Relaxed structures: BaCaGe2O6

In BaCaGe2O6, a fraction x of the Ca atoms was replaced by Pb. Every composition used one cell of 20 atoms with 2 of these sites, and the atoms and the lattice relaxed.

BaPbGe2O6 (P4/mmm), relaxed in PBEsol (VASP):
{"group": "P4/mmm", "cell": {"a": 3.887, "c": 7.754}, "sites": [["Ba", "1c", 0.5, 0.5, 0], ["Ge", "2g", 0, 0, 0.254], ["O", "1a", 0, 0, 0], ["O", "1b", 0, 0, 0.5], ["O", "4i", 0, 0.5, 0.2549], ["Pb", "1d", 0.5, 0.5, 0.5]]}
